Relaxed structures: Ru2Pt3

In Ru2Pt3, one Pt atom in 21 (next to 12 Pt) was replaced by Pd, Ag or Au. All runs used one cell of 35 atoms, in which the atoms and the lattice relaxed.

Pd substituting for Pt (next to 12 Pt) in Ru2Pt3 (R-3m), 1 in 21, relaxed in r2SCAN:
{"group": "R-3", "cell": {"a": 7.212, "c": 33.998}, "sites": [["Pd", "3a", 0, 0, 0], ["Pt", "6c", 0, 0, 0.4031], ["Pt", "18f", 0.0468, 0.8083, 0.6667], ["Pt", "18f", 0.0472, 0.8091, 0.2636], ["Pt", "18f", 0.0476, 0.8095, 0.0698], ["Ru", "6c", 0, 0, 0.1968], ["Ru", "18f", 0.0476, 0.8095, 0.8634], ["Ru", "18f", 0.0479, 0.8098, 0.47]]}

Pd substituting for Pt (next to 12 Pt) in Ru2Pt3 (R-3m), 1 in 21, relaxed in PBEsol:
{"group": "R-3", "cell": {"a": 7.18, "c": 33.746}, "sites": [["Pd", "3a", 0, 0, 0], ["Pt", "6c", 0, 0, 0.4029], ["Pt", "18f", 0.0471, 0.2385, 0.6667], ["Pt", "18f", 0.0472, 0.2381, 0.2638], ["Pt", "18f", 0.0476, 0.2381, 0.0696], ["Ru", "6c", 0, 0, 0.197], ["Ru", "18f", 0.0476, 0.2381, 0.8637], ["Ru", "18f", 0.0478, 0.238, 0.4698]]}

Ag substituting for Pt (next to 12 Pt) in Ru2Pt3 (R-3m), 1 in 21, relaxed in r2SCAN:
{"group": "R-3", "cell": {"a": 7.22, "c": 34.051}, "sites": [["Ag", "3a", 0, 0, 0], ["Pt", "6c", 0, 0, 0.4031], ["Pt", "18f", 0.0445, 0.2374, 0.6667], ["Pt", "18f", 0.0466, 0.238, 0.2636], ["Pt", "18f", 0.0478, 0.2393, 0.0701], ["Ru", "6c", 0, 0, 0.1968], ["Ru", "18f", 0.0476, 0.238, 0.8634], ["Ru", "18f", 0.0486, 0.238, 0.4702]]}

Ag substituting for Pt (next to 12 Pt) in Ru2Pt3 (R-3m), 1 in 21, relaxed in PBEsol:
{"group": "R-3", "cell": {"a": 7.187, "c": 33.8}, "sites": [["Ag", "3a", 0, 0, 0], ["Pt", "6c", 0, 0, 0.4029], ["Pt", "18f", 0.045, 0.8076, 0.6667], ["Pt", "18f", 0.0467, 0.8087, 0.2638], ["Pt", "18f", 0.0478, 0.8086, 0.0699], ["Ru", "6c", 0, 0, 0.197], ["Ru", "18f", 0.0476, 0.8096, 0.8636], ["Ru", "18f", 0.0484, 0.8105, 0.47]]}

Au substituting for Pt (next to 12 Pt) in Ru2Pt3 (R-3m), 1 in 21, relaxed in r2SCAN:
{"group": "R-3", "cell": {"a": 7.219, "c": 34.114}, "sites": [["Au", "3a", 0, 0, 0], ["Pt", "6c", 0, 0, 0.4033], ["Pt", "18f", 0.045, 0.8087, 0.6667], ["Pt", "18f", 0.0469, 0.8089, 0.2634], ["Pt", "18f", 0.0479, 0.8085, 0.0704], ["Ru", "6c", 0, 0, 0.1967], ["Ru", "18f", 0.0475, 0.8095, 0.8633], ["Ru", "18f", 0.0481, 0.8102, 0.4702]]}

Au substituting for Pt (next to 12 Pt) in Ru2Pt3 (R-3m), 1 in 21, relaxed in PBEsol:
{"group": "R-3", "cell": {"a": 7.187, "c": 33.854}, "sites": [["Au", "3a", 0, 0, 0], ["Pt", "6c", 0, 0, 0.4031], ["Pt", "18f", 0.0453, 0.8089, 0.6667], ["Pt", "18f", 0.0469, 0.8089, 0.2636], ["Pt", "18f", 0.0478, 0.8085, 0.0702], ["Ru", "6c", 0, 0, 0.197], ["Ru", "18f", 0.0475, 0.8096, 0.8635], ["Ru", "18f", 0.048, 0.8101, 0.4699]]}
